Relaxed structures: Y2Pt3Pd3

In Y2Pt3Pd3, one Pt atom in 12 (site 3 of 3) was replaced by Zn or Ag. All runs used one cell of 32 atoms, in which the atoms and the lattice relaxed.

Y2Pt3Pd3 (Pmmm), relaxed in r2SCAN+SOC:
{"group": "Pmmm", "cell": {"a": 4.049, "b": 4.09, "c": 8.288}, "sites": [["Pd", "1f", 0.5, 0.5, 0], ["Pd", "2s", 0.5, 0, 0.2491], ["Pt", "1a", 0, 0, 0], ["Pt", "1c", 0, 0, 0.5], ["Pt", "1h", 0.5, 0.5, 0.5], ["Y", "2r", 0, 0.5, 0.2498]]}

Y2Pt3Pd3 (Pmmm), relaxed in HSE06:
{"group": "Pmmm", "cell": {"a": 4.058, "b": 4.061, "c": 8.319}, "sites": [["Pd", "1e", 0, 0.5, 0], ["Pd", "2t", 0.5, 0.5, 0.2496], ["Pt", "1b", 0.5, 0, 0], ["Pt", "1d", 0.5, 0, 0.5], ["Pt", "1g", 0, 0.5, 0.5], ["Y", "2q", 0, 0, 0.2497]]}

Y2Pt3Pd3 (Pmmm), relaxed in HSE12s:
{"group": "Pmmm", "cell": {"a": 4.054, "b": 4.063, "c": 8.307}, "sites": [["Pd", "1e", 0, 0.5, 0], ["Pd", "2t", 0.5, 0.5, 0.2496], ["Pt", "1b", 0.5, 0, 0], ["Pt", "1d", 0.5, 0, 0.5], ["Pt", "1g", 0, 0.5, 0.5], ["Y", "2q", 0, 0, 0.2494]]}

Zn substituting for Pt (site 3 of 3) in Y2Pt3Pd3 (Pmmm), 1 in 12, relaxed in r2SCAN:
{"group": "Fmmm", "cell": {"a": 8.22, "b": 16.148, "c": 16.571}, "sites": [["Pd", "16k", 0.25, 0.1262, 0.25], ["Pd", "16m", 0, 0.121, 0.1234], ["Pd", "16m", 0, 0.1263, 0.3752], ["Pt", "4b", 0, 0, 0.5], ["Pt", "8c", 0, 0.25, 0.25], ["Pt", "8h", 0, 0.248, 0], ["Pt", "8i", 0, 0, 0.2478], ["Pt", "16o", 0.2485, 0.1216, 0], ["Y", "16j", 0.25, 0.25, 0.124], ["Y", "16n", 0.2417, 0, 0.3719], ["Zn", "4a", 0, 0, 0]]}

Zn substituting for Pt (site 3 of 3) in Y2Pt3Pd3 (Pmmm), 1 in 12, relaxed in PBEsol:
{"group": "Fmmm", "cell": {"a": 8.153, "b": 15.991, "c": 16.427}, "sites": [["Pd", "16k", 0.25, 0.126, 0.25], ["Pd", "16m", 0, 0.1217, 0.1236], ["Pd", "16m", 0, 0.126, 0.3752], ["Pt", "4b", 0, 0, 0.5], ["Pt", "8c", 0, 0.25, 0.25], ["Pt", "8h", 0, 0.2485, 0], ["Pt", "8i", 0, 0, 0.2482], ["Pt", "16o", 0.2485, 0.1221, 0], ["Y", "16j", 0.25, 0.25, 0.1242], ["Y", "16n", 0.2429, 0, 0.3722], ["Zn", "4a", 0, 0, 0]]}

Zn substituting for Pt (site 3 of 3) in Y2Pt3Pd3 (Pmmm), 1 in 12, relaxed in HSE06:
{"group": "Fmmm", "cell": {"a": 8.221, "b": 16.134, "c": 16.556}, "sites": [["Pd", "16k", 0.25, 0.1261, 0.25], ["Pd", "16m", 0, 0.1208, 0.1232], ["Pd", "16m", 0, 0.1264, 0.3754], ["Pt", "4b", 0, 0, 0.5], ["Pt", "8c", 0, 0.25, 0.25], ["Pt", "8h", 0, 0.2478, 0], ["Pt", "8i", 0, 0, 0.2475], ["Pt", "16o", 0.2491, 0.1216, 0], ["Y", "16j", 0.25, 0.25, 0.1242], ["Y", "16n", 0.2404, 0, 0.3713], ["Zn", "4a", 0, 0, 0]]}

Zn substituting for Pt (site 3 of 3) in Y2Pt3Pd3 (Pmmm), 1 in 12, relaxed in HSE12s:
{"group": "Fmmm", "cell": {"a": 8.219, "b": 16.115, "c": 16.548}, "sites": [["Pd", "16k", 0.25, 0.1262, 0.25], ["Pd", "16m", 0, 0.1206, 0.1232], ["Pd", "16m", 0, 0.1265, 0.3754], ["Pt", "4b", 0, 0, 0.5], ["Pt", "8c", 0, 0.25, 0.25], ["Pt", "8h", 0, 0.2477, 0], ["Pt", "8i", 0, 0, 0.2475], ["Pt", "16o", 0.2492, 0.1214, 0], ["Y", "16j", 0.25, 0.25, 0.1242], ["Y", "16n", 0.2399, 0, 0.3711], ["Zn", "4a", 0, 0, 0]]}

Ag substituting for Pt (site 3 of 3) in Y2Pt3Pd3 (Pmmm), 1 in 12, relaxed in r2SCAN:
{"group": "Fmmm", "cell": {"a": 8.208, "b": 16.226, "c": 16.594}, "sites": [["Ag", "4a", 0, 0, 0], ["Pd", "16k", 0.25, 0.1257, 0.25], ["Pd", "16m", 0, 0.1238, 0.1254], ["Pd", "16m", 0, 0.1259, 0.3746], ["Pt", "4b", 0, 0, 0.5], ["Pt", "8c", 0, 0.25, 0.25], ["Pt", "8h", 0, 0.2478, 0], ["Pt", "8i", 0, 0, 0.2481], ["Pt", "16o", 0.248, 0.1247, 0.5], ["Y", "16j", 0.25, 0.25, 0.1248], ["Y", "16n", 0.2435, 0, 0.3727]]}

Ag substituting for Pt (site 3 of 3) in Y2Pt3Pd3 (Pmmm), 1 in 12, relaxed in PBEsol:
{"group": "Fmmm", "cell": {"a": 8.141, "b": 16.064, "c": 16.446}, "sites": [["Ag", "4b", 0, 0, 0.5], ["Pd", "16k", 0.25, 0.1255, 0.25], ["Pd", "16m", 0, 0.1241, 0.3746], ["Pd", "16m", 0, 0.1257, 0.1253], ["Pt", "4a", 0, 0, 0], ["Pt", "8c", 0, 0.25, 0.25], ["Pt", "8h", 0, 0.2482, 0.5], ["Pt", "8i", 0, 0, 0.2515], ["Pt", "16o", 0.2482, 0.1249, 0], ["Y", "16j", 0.25, 0.25, 0.125], ["Y", "16n", 0.2445, 0, 0.1271]]}

Ag substituting for Pt (site 3 of 3) in Y2Pt3Pd3 (Pmmm), 1 in 12, relaxed in r2SCAN+SOC:
{"group": "Fmmm", "cell": {"a": 8.205, "b": 16.193, "c": 16.609}, "sites": [["Ag", "4a", 0, 0, 0], ["Pd", "16k", 0.25, 0.1256, 0.25], ["Pd", "16m", 0, 0.1239, 0.1253], ["Pd", "16m", 0, 0.1259, 0.3747], ["Pt", "4b", 0, 0, 0.5], ["Pt", "8c", 0, 0.25, 0.25], ["Pt", "8h", 0, 0.2478, 0], ["Pt", "8i", 0, 0, 0.2481], ["Pt", "16o", 0.2477, 0.1249, 0.5], ["Y", "16j", 0.25, 0.25, 0.1249], ["Y", "16n", 0.2437, 0, 0.3728]]}

Ag substituting for Pt (site 3 of 3) in Y2Pt3Pd3 (Pmmm), 1 in 12, relaxed in HSE06:
{"group": "Fmmm", "cell": {"a": 8.189, "b": 16.218, "c": 16.609}, "sites": [["Ag", "4a", 0, 0, 0], ["Pd", "16k", 0.25, 0.1256, 0.25], ["Pd", "16m", 0, 0.1236, 0.1252], ["Pd", "16m", 0, 0.1258, 0.3748], ["Pt", "4b", 0, 0, 0.5], ["Pt", "8c", 0, 0.25, 0.25], ["Pt", "8h", 0, 0.2479, 0], ["Pt", "8i", 0, 0, 0.2479], ["Pt", "16o", 0.2477, 0.1249, 0.5], ["Y", "16j", 0.25, 0.25, 0.1251], ["Y", "16n", 0.2427, 0, 0.3722]]}

Ag substituting for Pt (site 3 of 3) in Y2Pt3Pd3 (Pmmm), 1 in 12, relaxed in HSE12s:
{"group": "Fmmm", "cell": {"a": 8.191, "b": 16.216, "c": 16.578}, "sites": [["Ag", "4a", 0, 0, 0], ["Pd", "16k", 0.25, 0.1256, 0.25], ["Pd", "16m", 0, 0.1236, 0.1251], ["Pd", "16m", 0, 0.1259, 0.3748], ["Pt", "4b", 0, 0, 0.5], ["Pt", "8c", 0, 0.25, 0.25], ["Pt", "8h", 0, 0.2477, 0], ["Pt", "8i", 0, 0, 0.2478], ["Pt", "16o", 0.2474, 0.1247, 0.5], ["Y", "16j", 0.25, 0.25, 0.125], ["Y", "16n", 0.2424, 0, 0.3721]]}
